Relaxed structures from a DFT study of interstitial As in GeTe (R3m)

They can include metastable forms and reference structures, such as a clean host or a free molecule. Learned potentials proposed many of the starting structures, and made any amorphous part.

A periodic cell (AsGe25Te25, charge -3), relaxed in r2SCAN+rVV10:
51
Lattice="0 0 -10.8076 10.4285 6.0209 -3.6025 0 -12.0418 -3.6025" pbc="T T T"
Te 10.41 -3.641 -16.51
Ge 10.376 -1.259 -14.69
Ge 8.213 -4.575 -14.479
Te 2.064 -6.056 -12.891
Te 4.22 -2.366 -12.874
Te 6.332 1.282 -12.887
Te 6.199 -5.981 -12.77
Te 8.354 -2.248 -12.767
Te 8.451 4.875 -11.788
Ge 4.117 -7.287 -11.049
Ge 2.098 -3.586 -11.001
Ge 6.163 -3.527 -11.048
Ge 4.145 -0.106 -10.976
Ge 8.275 0.022 -11.038
Ge 6.155 3.551 -10.815
Te 4.085 -4.763 -9.374
Te 8.406 -4.743 -9.441
Te 2.102 -8.402 -9.288
Te 0.017 -4.771 -9.274
Te 2.058 -1.216 -9.308
Te 6.223 -1.216 -9.292
Te 8.355 2.334 -9.169
Te 4.107 2.365 -9.175
Ge 6.135 -5.923 -7.482
Ge 4.1 -2.434 -7.488
Ge 0.048 -9.633 -7.439
Ge 2.122 -6.029 -7.384
Ge 8.375 -2.421 -7.396
Ge 6.184 1.176 -7.449
Ge 8.329 4.807 -7.418
Ge 0.145 -2.647 -7.276
Ge 2.088 1.199 -7.295
Te 6.212 3.581 -5.874
Te 8.351 -0.108 -5.771
Te 0.064 -7.215 -5.67
Te 4.277 -7.205 -5.679
Te 6.309 -3.629 -5.67
Te 4.211 -0.006 -5.686
Te 2.234 -3.692 -5.566
Te 0.123 0.068 -5.577
Ge 10.393 5.996 -4.098
Ge 8.372 2.245 -3.88
Ge 4.124 2.377 -3.888
Ge 1.985 -8.408 -3.772
Ge 0.032 -4.95 -3.841
Ge 4.156 -4.895 -3.833
Ge 2.112 -1.17 -3.836
Ge 6.272 -1.178 -3.781
As 8.255 4.761 -3.451
Te 0.098 -2.395 -2.237
Te 2.175 1.251 -2.201

A periodic cell (AsGe25Te25, charge -1), relaxed in r2SCAN+rVV10:
51
Lattice="0 0 -10.8076 10.4285 6.0209 -3.6025 0 -12.0418 -3.6025" pbc="T T T"
Te 10.421 -3.657 -16.564
Ge 10.37 -1.236 -14.539
Ge 8.208 -4.69 -14.38
Te 2.105 -6.037 -13.006
Te 6.343 1.307 -12.954
Te 4.233 -2.345 -12.942
Te 8.415 -2.213 -12.855
Te 6.211 -5.998 -12.826
Te 8.386 4.843 -11.844
Ge 4.101 -7.312 -11.011
Ge 6.127 -3.598 -10.974
Ge 2.037 -3.58 -10.924
Ge 4.096 -0.075 -10.907
Ge 8.259 0.005 -10.941
Ge 6.132 3.535 -10.808
Te 8.423 -4.742 -9.492
Te 0.031 -4.728 -9.355
Te 4.114 -4.748 -9.445
Te 2.05 -1.196 -9.362
Te 6.252 -1.183 -9.403
Te 2.118 -8.403 -9.324
Te 4.089 2.355 -9.189
Te 8.34 2.355 -9.224
Ge 6.132 -5.953 -7.501
Ge 0.058 -9.65 -7.42
Ge 10.381 1.073 -7.372
Ge 6.157 1.171 -7.403
Ge 8.357 4.821 -7.387
Ge 4.116 -2.458 -7.339
Ge 8.348 -2.478 -7.317
Ge 2.087 1.2 -7.273
Ge 2.112 -6.072 -7.25
Ge 0.039 -2.587 -7.173
Te 6.214 3.586 -5.907
Te 6.347 -3.642 -5.757
Te 8.376 -0.089 -5.845
Te 0.083 -7.209 -5.737
Te 4.304 -7.211 -5.746
Te 2.291 -3.656 -5.654
Te 4.216 0.006 -5.723
Te 0.097 0.055 -5.623
Ge 8.357 2.251 -3.897
Ge 2.104 -1.151 -3.822
Ge 4.171 2.396 -3.847
Ge 1.99 -8.464 -3.696
Ge 4.138 -4.901 -3.739
Ge 6.232 -1.164 -3.651
As 8.303 4.784 -3.514
Te 0.11 -2.381 -2.293
Te 2.185 1.258 -2.24
Ge 0.036 0.01 -0.452

A periodic cell (AsGe25Te25, charge +1), relaxed in r2SCAN+rVV10:
51
Lattice="0 0 -10.8076 10.4285 6.0209 -3.6025 0 -12.0418 -3.6025" pbc="T T T"
Ge 8.192 -4.744 -14.499
Ge 10.414 -1.282 -14.481
Te 6.192 -5.994 -12.985
Te 4.261 -2.382 -12.959
Te 0.049 -9.642 -12.948
Te 2.14 -6.017 -12.938
Te 8.329 -2.271 -12.935
Te 6.298 1.272 -12.924
Te 8.424 4.835 -12.892
Te 9.735 -5.67 -12.425
Ge 4.282 0.006 -11.007
Ge 6.325 3.622 -10.973
Ge 2.146 -3.677 -10.897
Ge 6.252 -3.64 -10.854
Ge 4.124 -7.305 -10.829
Ge 8.348 0.011 -10.836
Te 2.234 -1.159 -9.491
Te 2.065 -8.533 -9.387
Te 0.072 -4.822 -9.404
Te 6.313 -1.167 -9.353
Te 4.281 2.449 -9.423
Te 4.216 -4.828 -9.342
Te 8.44 2.53 -9.346
Te 8.326 -4.785 -9.206
Ge 2.337 1.247 -7.58
Ge 0.06 -2.653 -7.362
Ge 2.082 -6.163 -7.285
Ge 4.192 -2.449 -7.324
Ge 6.388 1.246 -7.293
Ge 6.295 -6.038 -7.228
Ge 8.352 -2.425 -7.245
Ge 0.01 -9.569 -7.064
Ge 8.233 4.744 -7.091
As 1.347 -0.665 -6.209
Te 4.365 0.117 -5.861
Te 2.175 -3.8 -5.826
Te 6.256 -3.533 -5.76
Te 8.412 0.059 -5.751
Te 4.204 -7.235 -5.716
Te 10.405 3.618 -5.658
Te 0.008 -7.085 -5.643
Te 6.189 3.572 -5.558
Ge 2.12 -8.479 -3.684
Ge 4.15 -4.883 -3.677
Ge 0.025 -4.841 -3.651
Ge 6.274 -1.18 -3.67
Ge 4.211 2.373 -3.681
Ge 8.342 2.425 -3.723
Ge 2.046 -1.329 -3.62
Te 2.113 1.158 -2.135
Ge 0.045 -0.043 -0.09

A periodic cell (AsGe25Te25, charge +1, atomic moments summing to 1.3 μB), relaxed in r2SCAN+rVV10:
51
Lattice="0 0 -10.8076 10.4285 6.0209 -3.6025 0 -12.0418 -3.6025" pbc="T T T"
Te 10.419 -3.667 -16.591
Ge 10.394 -1.201 -14.489
Ge 8.295 -4.719 -14.364
Te 2.091 -6.02 -13.002
Te 4.223 -2.381 -12.972
Te 6.289 1.264 -12.965
Te 6.238 -6.008 -12.867
Te 8.391 -2.255 -12.872
Te 8.324 4.8 -11.964
Ge 4.098 -7.259 -10.984
Ge 6.19 -3.619 -10.953
Ge 2.009 -3.581 -10.94
Ge 4.113 -0.055 -10.877
Ge 8.3 -0.015 -10.875
Ge 6.131 3.535 -10.767
Te 4.144 -4.785 -9.45
Te 8.419 -4.733 -9.493
Te 2.1 -8.399 -9.368
Te 0.01 -4.739 -9.373
Te 2.039 -1.193 -9.385
Te 6.258 -1.208 -9.396
Te 8.35 2.38 -9.265
Te 4.065 2.342 -9.25
Ge 0.041 -9.607 -7.393
Ge 6.048 -5.949 -7.44
Ge 6.198 1.15 -7.382
Ge 8.352 4.821 -7.376
Ge 2.096 -6.058 -7.264
Ge 8.336 -2.496 -7.335
Ge 4.164 -2.447 -7.283
Ge 10.395 1.146 -7.349
Ge 2.09 1.2 -7.287
Ge 0.067 -2.505 -7.158
Te 6.204 3.579 -5.928
Te 0.057 -7.199 -5.765
Te 4.248 -7.234 -5.762
Te 6.336 -3.652 -5.772
Te 4.212 -0.009 -5.766
Te 8.361 -0.04 -5.846
Te 2.25 -3.656 -5.669
Te 0.072 0.036 -5.661
Ge 2.132 -1.185 -3.796
Ge 8.307 2.175 -3.829
Ge 4.193 2.415 -3.776
Ge 2.014 -8.457 -3.669
Ge 4.143 -4.854 -3.675
Ge 6.232 -1.191 -3.664
As 8.34 4.806 -3.638
Te 0.115 -2.387 -2.295
Te 2.162 1.245 -2.234
Ge 0.147 0.074 -0.37

A periodic cell (AsGe25Te25, charge +3), relaxed in r2SCAN+rVV10:
51
Lattice="0 0 -10.8076 10.4285 6.0209 -3.6025 0 -12.0418 -3.6025" pbc="T T T"
Te 8.295 -7.183 -16.056
Ge 10.399 -1.255 -14.493
Ge 6.305 -8.399 -14.449
Ge 8.287 -4.759 -14.39
Ge 8.348 1.863 -14.449
Te 0.002 -9.634 -12.98
Te 2.082 -5.974 -12.967
Te 4.218 -2.377 -12.957
Te 6.248 1.221 -12.96
Te 4.107 -9.659 -12.879
Te 6.246 -5.99 -12.909
Te 8.374 -2.338 -12.898
Ge 2.182 -10.768 -10.969
Ge 3.996 -7.169 -10.933
Ge 2.06 -3.571 -10.937
Ge 6.228 -3.645 -10.907
Ge 4.136 -0.031 -10.826
Ge 8.329 -0.037 -10.828
Ge 10.412 3.596 -10.804
Te 6.066 -8.51 -9.498
Te 2.049 -8.378 -9.354
Te 8.398 -4.743 -9.414
Te 2.089 -1.163 -9.37
Te 6.277 -1.216 -9.366
Te 0.029 -11.999 -9.271
Te 0.059 -4.775 -9.336
Te 4.191 -4.8 -9.347
Te 8.353 2.415 -9.308
Ge 8.568 4.945 -7.539
Ge 0.018 -9.612 -7.28
Ge 8.326 -2.522 -7.345
Ge 4.145 -2.443 -7.266
Ge 6.159 1.103 -7.344
Ge 10.402 1.207 -7.323
Ge 2.089 -6.038 -7.234
Ge 6.073 -5.922 -7.22
Te 4.178 -7.226 -5.751
Te 4.161 -0.006 -5.764
Te 8.328 0.041 -5.79
Te 2.099 -10.818 -5.718
Te 0.04 -7.19 -5.735
Te 2.151 -3.601 -5.698
Te 6.301 -3.575 -5.724
As 8.138 4.289 -4.223
Ge 2.183 -1.169 -3.76
Ge 4.265 2.462 -3.809
Ge 4.138 -4.809 -3.664
Ge 2.041 -8.438 -3.626
Ge 6.257 -1.256 -3.636
Te 0.144 -2.357 -2.286
Ge 0.238 0.128 -0.28

A periodic cell (AsGe25Te25, charge -2, atomic moments summing to 0.5 μB), relaxed in r2SCAN+rVV10:
51
Lattice="0 0 -10.8076 10.4285 6.0209 -3.6025 0 -12.0418 -3.6025" pbc="T T T"
Te 10.417 -3.647 -16.539
Ge 10.38 -1.243 -14.611
Ge 8.2 -4.641 -14.421
Te 2.095 -6.043 -12.956
Te 4.215 -2.362 -12.9
Te 6.338 1.29 -12.925
Te 6.205 -5.994 -12.804
Te 8.4 -2.224 -12.827
Te 8.41 4.855 -11.818
Ge 4.109 -7.298 -11.036
Ge 2.066 -3.586 -10.974
Ge 6.135 -3.571 -10.998
Ge 8.278 0.017 -11.004
Ge 4.119 -0.093 -10.932
Ge 6.138 3.54 -10.81
Te 8.414 -4.741 -9.467
Te 4.098 -4.756 -9.411
Te 6.246 -1.195 -9.351
Te 2.111 -8.399 -9.305
Te 0.026 -4.752 -9.306
Te 2.056 -1.208 -9.338
Te 8.343 2.346 -9.202
Te 4.096 2.357 -9.183
Ge 6.137 -5.93 -7.484
Ge 0.057 -9.641 -7.433
Ge 4.112 -2.44 -7.405
Ge 8.362 -2.448 -7.365
Ge 10.407 1.068 -7.393
Ge 6.171 1.175 -7.431
Ge 8.342 4.816 -7.399
Ge 2.104 -6.055 -7.311
Ge 2.088 1.2 -7.281
Ge 0.08 -2.625 -7.222
Te 6.212 3.583 -5.895
Te 8.363 -0.098 -5.807
Te 0.067 -7.22 -5.695
Te 4.288 -7.206 -5.719
Te 6.329 -3.635 -5.699
Te 4.216 0.001 -5.704
Te 2.274 -3.664 -5.623
Te 0.11 0.058 -5.605
Ge 8.369 2.247 -3.881
Ge 4.15 2.39 -3.863
Ge 4.157 -4.891 -3.802
Ge 2.112 -1.156 -3.834
Ge 1.985 -8.438 -3.726
Ge 6.239 -1.182 -3.708
As 8.284 4.776 -3.489
Te 0.105 -2.387 -2.269
Te 2.183 1.256 -2.223
Ge 0.012 0 -0.465

A periodic cell (AsGe25Te25, atomic moments summing to 0.6 μB), relaxed in r2SCAN+rVV10:
51
Lattice="0 0 -10.8076 10.4285 6.0209 -3.6025 0 -12.0418 -3.6025" pbc="T T T"
Te 10.42 -3.653 -16.546
Te 8.405 -7.187 -15.514
Ge 10.384 -1.248 -14.53
Ge 8.237 -4.675 -14.371
Te 2.095 -6.013 -12.989
Te 4.245 -2.363 -12.957
Te 6.319 1.28 -12.972
Te 8.415 -2.24 -12.862
Te 6.237 -6.002 -12.845
Ge 4.099 -7.296 -11.018
Ge 6.151 -3.617 -10.968
Ge 2.002 -3.581 -10.921
Ge 4.103 -0.091 -10.873
Ge 8.28 -0.003 -10.887
Ge 6.15 3.545 -10.829
Te 4.134 -4.783 -9.455
Te 8.443 -4.731 -9.482
Te 0.017 -4.728 -9.352
Te 6.269 -1.203 -9.386
Te 2.11 -8.387 -9.347
Te 2.055 -1.2 -9.344
Te 4.085 2.35 -9.239
Te 8.35 2.375 -9.242
Ge 6.062 -5.944 -7.463
Ge 0.064 -9.64 -7.416
Ge 10.379 1.107 -7.369
Ge 6.169 1.165 -7.411
Ge 8.361 4.821 -7.378
Ge 2.094 -6.062 -7.268
Ge 8.333 -2.504 -7.315
Ge 4.118 -2.437 -7.327
Ge 2.088 1.199 -7.279
Ge 0.067 -2.575 -7.171
Te 8.364 -0.05 -5.851
Te 6.204 3.581 -5.922
Te 4.272 -7.215 -5.767
Te 6.348 -3.649 -5.75
Te 0.079 -7.193 -5.748
Te 2.273 -3.638 -5.659
Te 4.224 -0.007 -5.744
Te 0.095 0.051 -5.634
Ge 8.318 2.191 -3.855
Ge 2.115 -1.152 -3.816
Ge 4.174 2.402 -3.829
Ge 1.978 -8.453 -3.663
Ge 4.141 -4.88 -3.687
Ge 6.23 -1.186 -3.67
As 8.286 4.777 -3.582
Te 0.129 -2.371 -2.28
Te 2.188 1.26 -2.227
Ge 0.049 0.016 -0.438

A periodic cell (AsGe25Te25, charge +2, atomic moments summing to 0.6 μB), relaxed in r2SCAN+rVV10:
51
Lattice="0 0 -10.8076 10.4285 6.0209 -3.6025 0 -12.0418 -3.6025" pbc="T T T"
Te 10.414 -3.665 -16.58
Te 8.324 -7.232 -15.657
Ge 10.407 -1.215 -14.489
Ge 8.332 -4.716 -14.348
Te 2.078 -5.999 -12.986
Te 4.23 -2.389 -12.971
Te 6.272 1.252 -12.993
Te 6.252 -6.009 -12.887
Te 8.384 -2.281 -12.88
Ge 4.101 -7.257 -10.983
Ge 1.982 -3.573 -10.944
Ge 6.217 -3.643 -10.941
Ge 4.13 -0.075 -10.838
Ge 8.324 -0.022 -10.837
Ge 6.144 3.542 -10.792
Te 8.429 -4.732 -9.477
Te 2.077 -8.39 -9.386
Te 4.165 -4.821 -9.446
Te 0.005 -4.742 -9.366
Te 2.042 -1.194 -9.375
Te 6.272 -1.226 -9.379
Te 4.055 2.341 -9.283
Te 8.351 2.399 -9.289
Ge 0.06 -9.604 -7.376
Ge 5.996 -5.926 -7.414
Ge 6.2 1.147 -7.385
Ge 8.355 4.82 -7.372
Ge 2.083 -6.039 -7.268
Ge 8.332 -2.526 -7.338
Ge 4.171 -2.437 -7.278
Ge 2.091 1.2 -7.283
Ge 10.393 1.171 -7.341
Ge 0.078 -2.479 -7.157
Te 6.189 3.573 -5.938
Te 0.052 -7.185 -5.76
Te 4.218 -7.237 -5.793
Te 6.327 -3.65 -5.768
Te 4.206 -0.026 -5.785
Te 8.336 -0.002 -5.844
Te 2.219 -3.641 -5.677
Te 0.06 0.035 -5.658
Ge 2.151 -1.179 -3.778
Ge 8.308 2.115 -3.796
Ge 4.207 2.423 -3.773
Ge 6.242 -1.211 -3.667
As 8.331 4.788 -3.734
Ge 2.003 -8.442 -3.633
Ge 4.147 -4.834 -3.642
Te 0.122 -2.373 -2.279
Te 2.165 1.25 -2.228
Ge 0.178 0.08 -0.355

A periodic cell (AsGe25Te25, charge -5), relaxed in r2SCAN+rVV10:
51
Lattice="0 0 -10.8076 10.4285 6.0209 -3.6025 0 -12.0418 -3.6025" pbc="T T T"
Te 10.406 -3.64 -16.479
Ge 10.392 -1.281 -14.693
Ge 8.327 -4.551 -14.555
Te 2.062 -6.082 -12.896
Te 4.21 -2.347 -12.871
Te 10.423 1.268 -12.873
Te 6.201 -5.996 -12.751
Te 8.332 -2.259 -12.759
Te 6.282 1.258 -12.841
Te 8.405 4.85 -11.731
Ge 4.152 -7.262 -11.068
Ge 6.182 -3.521 -11.064
Ge 4.161 -0.009 -11.067
Ge 2.101 -3.58 -10.998
Ge 8.275 0.042 -11.027
Ge 6.098 3.516 -10.82
Te 4.089 -4.752 -9.367
Te 8.367 -4.765 -9.408
Te 2.094 -8.418 -9.28
Te 2.058 -1.216 -9.276
Te 6.196 -1.202 -9.297
Te 8.344 2.341 -9.154
Te 4.052 2.331 -9.136
Ge 6.156 -5.983 -7.531
Ge 4.088 -2.407 -7.491
Ge 6.226 1.193 -7.467
Ge 0.022 -9.649 -7.436
Ge 2.136 -6.027 -7.405
Ge 8.382 -2.417 -7.394
Ge 8.342 4.812 -7.449
Ge 0.227 -2.557 -7.35
Ge 2.059 1.183 -7.327
Te 8.361 -0.106 -5.764
Te 6.206 3.576 -5.829
Te 0.078 -7.232 -5.668
Te 6.315 -3.654 -5.67
Te 4.192 -0.004 -5.677
Te 4.234 -7.237 -5.635
Te 2.217 -3.705 -5.553
Te 0.067 0.034 -5.527
Ge 10.423 6.011 -4.037
Ge 2.075 -8.443 -3.859
Ge 0.047 -4.938 -3.859
Ge 8.33 2.296 -3.929
Ge 4.17 2.403 -3.895
Ge 4.179 -4.907 -3.818
Ge 2.087 -1.184 -3.832
Ge 6.28 -1.167 -3.804
As 8.281 4.777 -3.428
Te 0.059 -2.422 -2.204
Te 2.187 1.258 -2.2

A periodic cell (AsGe25Te25, charge -4, atomic moments summing to 0.5 μB), relaxed in r2SCAN+rVV10:
51
Lattice="0 0 -10.8076 10.4285 6.0209 -3.6025 0 -12.0418 -3.6025" pbc="T T T"
Te 10.397 -3.645 -16.475
Ge 10.388 -1.266 -14.696
Ge 8.3 -4.545 -14.549
Te 2.061 -6.069 -12.894
Te 4.218 -2.355 -12.875
Te 6.193 -6 -12.75
Te 8.347 -2.252 -12.763
Te 6.296 1.262 -12.849
Te 8.418 4.858 -11.745
Ge 4.136 -7.273 -11.062
Ge 6.177 -3.525 -11.062
Ge 4.174 -0.044 -11.054
Ge 2.1 -3.583 -10.993
Ge 8.277 0.038 -11.031
Ge 6.125 3.531 -10.799
Te 4.088 -4.753 -9.373
Te 8.384 -4.758 -9.417
Te 2.094 -8.412 -9.28
Te 0.004 -4.766 -9.272
Te 2.048 -1.224 -9.27
Te 6.209 -1.21 -9.296
Te 4.072 2.344 -9.152
Te 8.337 2.338 -9.153
Ge 6.147 -5.962 -7.517
Ge 4.099 -2.417 -7.494
Ge 6.207 1.185 -7.462
Ge 0.031 -9.643 -7.437
Ge 2.128 -6.022 -7.396
Ge 8.381 -2.416 -7.39
Ge 8.34 4.812 -7.442
Ge 0.217 -2.586 -7.344
Ge 2.077 1.194 -7.315
Te 8.361 -0.108 -5.769
Te 6.193 3.567 -5.827
Te 0.075 -7.22 -5.672
Te 6.309 -3.642 -5.672
Te 4.195 -0.007 -5.677
Te 4.244 -7.229 -5.643
Te 2.227 -3.696 -5.56
Te 0.087 0.045 -5.541
Ge 10.405 6.001 -4.065
Ge 0.04 -4.939 -3.856
Ge 8.345 2.276 -3.913
Ge 4.141 2.386 -3.907
Ge 2.051 -8.414 -3.848
Ge 4.174 -4.902 -3.825
Ge 2.096 -1.179 -3.834
Ge 6.279 -1.177 -3.793
As 8.265 4.767 -3.428
Te 0.074 -2.409 -2.214
Te 2.172 1.25 -2.192

A periodic cell (AsGe25Te25, charge +3), relaxed in r2SCAN+rVV10:
51
Lattice="0 0 -10.8076 10.4285 6.0209 -3.6025 0 -12.0418 -3.6025" pbc="T T T"
Te 8.37 -7.202 -16.553
Ge 10.384 -1.233 -14.553
Ge 8.35 -4.848 -14.459
Te 10.379 1.209 -13.081
Te 0.016 -9.644 -12.964
Te 8.355 -2.38 -12.976
Te 6.246 1.251 -12.954
Te 2.095 -6.03 -12.918
Te 6.305 -6.015 -12.927
Te 4.193 -2.378 -12.908
Ge 2.26 -3.548 -11.1
Ge 6.416 -3.575 -11.025
Ge 8.482 0.071 -11.006
Ge 4.189 -7.288 -10.947
Ge 8.328 -7.231 -10.867
Ge 4.201 0.001 -10.91
Ge 6.27 3.566 -10.846
Ge 10.315 3.672 -10.798
Te 4.356 -4.817 -9.57
Te 2.083 -8.418 -9.426
Te 6.268 -8.416 -9.361
Te 8.391 -4.786 -9.37
Te 2.133 -1.156 -9.433
Te 6.307 -1.177 -9.388
Te 4.202 2.412 -9.357
Te 8.334 2.41 -9.35
Te 0.029 -11.997 -9.328
As 2.239 -4.136 -7.733
Ge 4.467 -2.27 -7.538
Ge 2.135 -6.596 -7.268
Ge 6.282 -6 -7.339
Ge 2.074 1.071 -7.344
Ge 0.018 -9.684 -7.243
Ge 8.343 -2.437 -7.233
Ge 6.234 1.178 -7.236
Ge 10.402 1.157 -7.172
Te 0.014 -7.193 -5.753
Te 4.257 -7.217 -5.75
Te 6.255 -3.567 -5.807
Te 4.168 -0.04 -5.809
Te 2.111 -10.768 -5.701
Te 8.261 -0.037 -5.652
Te 1.909 -3.612 -5.218
Ge 6.323 -1.168 -3.712
Ge 4.175 2.346 -3.673
Ge 8.257 2.453 -3.7
Ge 10.417 5.984 -3.703
Ge 2.082 -8.484 -3.624
Ge 4.16 -4.828 -3.616
Ge 2.069 -1.14 -3.579
Te -0.001 -2.384 -2.106

A periodic cell (AsGe25Te25, charge +3), relaxed in r2SCAN+rVV10:
51
Lattice="0 0 -10.8076 10.4285 6.0209 -3.6025 0 -12.0418 -3.6025" pbc="T T T"
Ge 8.25 -4.866 -14.371
Ge 10.39 -1.156 -14.421
Ge 8.341 2.383 -14.356
Te 2.098 -6.05 -12.963
Te 4.184 -2.395 -12.98
Te 6.206 -6.04 -12.905
Te 8.36 -2.365 -12.937
Te 6.285 1.206 -12.946
Te 0.047 -9.466 -12.804
Te 8.165 4.667 -12.645
Ge 2.172 -10.787 -10.903
Ge 4.206 -7.257 -10.856
Ge 2.135 -3.758 -10.858
Ge 6.118 -3.563 -10.94
Ge 8.338 -0.07 -10.867
Ge 4.259 -0.014 -10.849
Ge 10.369 3.545 -10.79
Ge 6.235 3.553 -10.816
Te 8.392 -4.742 -9.71
Te 2.18 -1.235 -9.374
Te 0.018 -12.021 -9.328
Te 2.121 -8.393 -9.332
Te 6.28 -8.389 -9.298
Te 0.043 -4.796 -9.286
Te 4.216 -4.799 -9.321
Te 6.287 -1.191 -9.31
Te 8.32 2.364 -9.313
Te 4.148 2.38 -9.244
Ge 0.078 -9.646 -7.459
Ge 8.439 4.829 -7.454
Ge 6.288 1.212 -7.255
Ge 2.053 -6.072 -7.232
Ge 4.208 -2.472 -7.23
Ge 8.279 -2.287 -7.186
Ge 6.191 -6.106 -7.092
As 9.124 -5.29 -7.076
Te 0.014 -7.243 -5.728
Te 4.128 -7.247 -5.72
Te 2.117 -3.606 -5.715
Te 6.242 -3.568 -5.66
Te 4.198 0.029 -5.725
Te 8.376 0.059 -5.715
Ge 4.434 2.46 -3.856
Ge 2.167 -1.257 -3.821
Ge 0.028 -5.02 -3.741
Ge 4.134 -4.858 -3.678
Ge 6.236 -1.234 -3.662
Ge 2.108 -8.5 -3.644
Te 0.057 -2.421 -2.276
Te 2.11 1.211 -2.161
Ge 0.713 -0.407 -0.628

A periodic cell (AsGe25Te25, charge +2, atomic moments summing to 0.6 μB), relaxed in r2SCAN+rVV10:
51
Lattice="0 0 -10.8076 10.4285 6.0209 -3.6025 0 -12.0418 -3.6025" pbc="T T T"
Ge 8.353 -4.893 -14.448
Ge 8.225 2.324 -14.367
Ge 10.35 -1.308 -14.322
Te 2.242 -6.085 -13.177
Te -0.001 -9.67 -12.962
Te 6.291 -6.057 -12.964
Te 4.276 -2.42 -13.045
Te 8.303 -2.46 -12.915
Te 6.216 1.138 -12.938
Te 8.378 4.763 -12.916
Te 10.23 1.056 -12.464
As 0.606 -4.673 -11.429
Ge 4.151 -7.274 -10.891
Ge 2.664 -3.331 -10.937
Ge 6.206 3.558 -10.867
Ge 6.311 -3.707 -10.809
Ge 10.411 -3.73 -10.847
Ge 8.26 -0.106 -10.782
Ge 4.152 -0.021 -10.791
Ge 10.4 3.562 -10.806
Te 2.105 -8.419 -9.341
Te 4.226 -4.866 -9.315
Te 8.371 -4.887 -9.337
Te 6.195 -1.293 -9.255
Te 10.412 -1.287 -9.32
Te 2.092 -1.208 -9.281
Te 4.165 2.374 -9.347
Te 8.307 2.354 -9.295
Ge 4.233 -2.432 -7.256
Ge 8.337 -2.442 -7.301
Ge 6.266 1.129 -7.287
Ge 8.245 4.736 -7.303
Ge 2.063 -6.103 -7.228
Ge 6.281 -6.118 -7.221
Ge 2.062 1.175 -7.231
Te 6.298 -3.657 -5.751
Te 8.335 -0.049 -5.814
Te 4.218 -7.284 -5.726
Te 2.099 -3.659 -5.714
Te 0.015 0 -5.72
Te 4.171 -0.016 -5.736
Te 6.27 3.553 -5.744
Ge 0.05 -4.85 -3.904
Ge 4.301 -4.815 -3.805
Ge 2.182 -1.257 -3.767
Ge 6.372 -1.203 -3.806
Ge 2.035 -8.603 -3.731
Ge 10.409 5.942 -3.654
Ge 4.136 2.338 -3.636
Te 0.058 -2.404 -2.3
Te 2.103 1.135 -2.154

A periodic cell (AsGe25Te25, charge +1), relaxed in r2SCAN+rVV10:
51
Lattice="0 0 -10.8076 10.4285 6.0209 -3.6025 0 -12.0418 -3.6025" pbc="T T T"
Te 10.35 -3.68 -16.607
As 7.262 -6.5 -15.685
Ge 8.641 -4.649 -14.533
Ge 10.389 -1.256 -14.489
Ge 6.183 -8.371 -14.257
Te 9.117 4.421 -13.29
Te 2.068 -6.034 -12.953
Te 10.42 1.089 -13.023
Te 4.164 -2.383 -12.943
Te 8.277 -2.313 -12.938
Te 6.245 1.319 -12.944
Te 4.086 -9.652 -12.835
Te 6.131 -6.033 -12.678
Ge 2.09 -10.789 -10.907
Ge 4.191 -7.178 -10.888
Ge 8.316 -7.211 -10.878
Ge 2.067 -3.637 -10.897
Ge 10.421 -3.612 -10.933
Ge 4.212 0.022 -10.883
Ge 8.297 -0.001 -10.896
Ge 6.193 -3.619 -10.808
Te 2.167 -1.12 -9.468
Te 6.244 -1.164 -9.367
Te 10.375 -1.202 -9.359
Te 2.033 -8.434 -9.303
Te 6.259 -8.414 -9.315
Te 4.1 -4.767 -9.34
Te 8.321 -4.816 -9.339
Te 8.332 2.44 -9.345
Ge 4.153 -9.56 -7.4
Ge 1.966 -6.063 -7.282
Ge 8.258 -2.452 -7.321
Ge 4.093 -2.342 -7.325
Ge 6.237 1.265 -7.284
Ge 0.045 -2.511 -7.222
Ge 6.141 -5.891 -7.047
Te 2.111 -10.782 -5.865
Te 3.981 -7.236 -5.766
Te 6.135 -3.389 -5.776
Te 0.001 -0.023 -5.785
Te 8.362 -0.048 -5.833
Te 4.139 0.084 -5.797
Te 2.17 -3.63 -5.693
Ge 8.244 2.139 -3.829
Ge 2.117 -8.414 -3.708
Ge 0.005 -4.876 -3.705
Ge 2.116 -1.232 -3.734
Ge 4.125 -4.843 -3.593
Ge 6.188 -1.153 -3.627
Te 0.053 -2.393 -2.253
Ge 0.235 0.121 -0.398

A periodic cell (AsGe25Te25, charge +1), relaxed in r2SCAN+rVV10:
51
Lattice="0 0 -10.8076 10.4285 6.0209 -3.6025 0 -12.0418 -3.6025" pbc="T T T"
Te 10.354 -3.548 -16.693
Ge 8.383 -4.722 -14.476
Te 3.402 -10.068 -13.025
Te 2.166 -6.066 -12.974
Te 6.367 -5.838 -12.996
Te 4.186 -2.41 -13.047
Te 8.411 -2.325 -12.991
Te 8.487 4.901 -13.029
Te 6.285 1.261 -12.899
Te 10.305 -6.068 -12.781
As 5.52 -8.839 -12.512
Ge 6.524 3.748 -11.142
Ge 4.135 -0.202 -11.05
Ge 0.043 -7.215 -10.895
Ge 2.075 -3.671 -10.917
Ge 6.271 -3.587 -10.883
Ge 10.406 -3.639 -10.889
Ge 8.294 0.078 -10.877
Ge 8.371 -7.207 -10.834
Ge 1.931 -10.907 -10.724
Ge 4.204 -7.273 -10.678
Te 2.088 -1.284 -9.475
Te 0.076 -4.818 -9.365
Te 4.236 -4.748 -9.365
Te 10.424 -1.159 -9.427
Te 6.243 -1.098 -9.378
Te 8.55 2.441 -9.353
Te 2.094 -8.459 -9.3
Te 8.335 -4.794 -9.342
Te 6.277 -8.415 -9.112
Ge 2.101 -6.004 -7.256
Ge 0.079 -2.392 -7.253
Ge 4.188 -2.378 -7.288
Ge 8.281 -2.371 -7.326
Ge 6.302 -6.005 -7.233
Ge 6.206 1.255 -7.082
Te 2.066 -10.833 -5.785
Te 2.176 -3.57 -5.784
Te 6.285 -3.535 -5.763
Te 8.419 0.025 -5.774
Te 4.229 -7.215 -5.693
Te 4.117 0.034 -5.688
Ge 1.877 -8.347 -3.849
Ge 4.19 -4.862 -3.698
Ge 0.029 -4.823 -3.662
Ge 2.034 -1.179 -3.695
Ge 6.272 -1.184 -3.664
Ge 4.232 2.444 -3.662
Ge 8.404 2.466 -3.642
Te 0.001 -2.407 -2.118
Ge 0.047 0.016 -0.237
